Relaxed structures: SnTe

In strained SnTe, one Sn atom in 16 was replaced by In or Pb. All runs used one cell of 32 atoms, in which the atoms and the lattice normal to the strained plane relaxed.

SnTe (I4/mmm), under +1% of biaxial strain in the (001) plane, relaxed in PBEsol (VASP):
{"group": "I4/mmm", "cell": {"a": 4.485, "c": 6.27}, "sites": [["Sn", "2a", 0, 0, 0], ["Te", "2b", 0, 0, 0.5]]}

In substituting for Sn in SnTe (I4/mmm), under +1% of biaxial strain in the (001) plane, 1 in 16, relaxed in PBEsol (VASP):
{"group": "I4/mmm", "cell": {"a": 12.686, "c": 12.555}, "sites": [["In", "2a", 0, 0, 0], ["Sn", "2b", 0, 0, 0.5], ["Sn", "4c", 0, 0.5, 0], ["Sn", "8h", 0.2494, 0.2494, 0], ["Sn", "16n", 0, 0.2495, 0.2494], ["Te", "4d", 0, 0.5, 0.25], ["Te", "4e", 0, 0, 0.2519], ["Te", "8f", 0.25, 0.25, 0.25], ["Te", "8i", 0, 0.2525, 0], ["Te", "8j", 0, 0.25, 0.5]]}

In substituting for Sn in SnTe (I4/mmm), under +1% of biaxial strain in the (001) plane, 1 in 16, relaxed in PBE (CP2K):
{"group": "I4/mmm", "cell": {"a": 12.686, "c": 12.838}, "sites": [["In", "2a", 0, 0, 0], ["Sn", "2b", 0, 0, 0.5], ["Sn", "4c", 0, 0.5, 0], ["Sn", "8h", 0.2496, 0.2496, 0], ["Sn", "16n", 0, 0.2495, 0.2495], ["Te", "4d", 0, 0.5, 0.25], ["Te", "4e", 0, 0, 0.2521], ["Te", "8f", 0.25, 0.25, 0.25], ["Te", "8i", 0, 0.2514, 0], ["Te", "8j", 0, 0.25, 0.5]]}

Pb substituting for Sn in SnTe (I4/mmm), under +1% of biaxial strain in the (001) plane, 1 in 16, relaxed in PBEsol (VASP):
{"group": "I4/mmm", "cell": {"a": 12.686, "c": 12.575}, "sites": [["Pb", "2a", 0, 0, 0], ["Sn", "2b", 0, 0, 0.5], ["Sn", "4c", 0, 0.5, 0], ["Sn", "8h", 0.2498, 0.2498, 0.5], ["Sn", "16n", 0, 0.2502, 0.2502], ["Te", "4d", 0, 0.5, 0.25], ["Te", "4e", 0, 0, 0.2528], ["Te", "8f", 0.25, 0.25, 0.25], ["Te", "8i", 0, 0.2529, 0], ["Te", "8j", 0, 0.25, 0.5]]}

Pb substituting for Sn in SnTe (I4/mmm), under +1% of biaxial strain in the (001) plane, 1 in 16, relaxed in PBE (CP2K):
{"group": "I4/mmm", "cell": {"a": 12.686, "c": 12.876}, "sites": [["Pb", "2a", 0, 0, 0], ["Sn", "2b", 0, 0, 0.5], ["Sn", "4c", 0, 0.5, 0], ["Sn", "8h", 0.2499, 0.2499, 0.5], ["Sn", "16n", 0, 0.2501, 0.2501], ["Te", "4d", 0, 0.5, 0.25], ["Te", "4e", 0, 0, 0.253], ["Te", "8f", 0.25, 0.25, 0.25], ["Te", "8i", 0, 0.2528, 0], ["Te", "8j", 0, 0.25, 0.5]]}
